Relaxed structures: RuCoNiAl6

The Co and Ru atoms of RuCoNiAl6 were arranged in different patterns on the sites that they share. All patterns used one cell of 18 atoms with 4 of these sites, and the atoms and the lattice relaxed.

RuCoNiAl6 (P-3m1), P-3m1 order with 0% unlike pairs, relaxed in PBEsol (VASP):
{"group": "P-3m1", "cell": {"a": 4.02, "c": 19.731}, "sites": [["Al", "2c", 0, 0, 0.1201], ["Al", "2c", 0, 0, 0.367], ["Al", "2d", "1/3", "2/3", 0.0416], ["Al", "2d", "1/3", "2/3", 0.2844], ["Al", "2d", "1/3", "2/3", 0.5425], ["Al", "2d", "1/3", "2/3", 0.797], ["Co", "2d", "1/3", "2/3", 0.919], ["Ni", "2c", 0, 0, 0.2436], ["Ru", "2d", "1/3", "2/3", 0.4137]]}
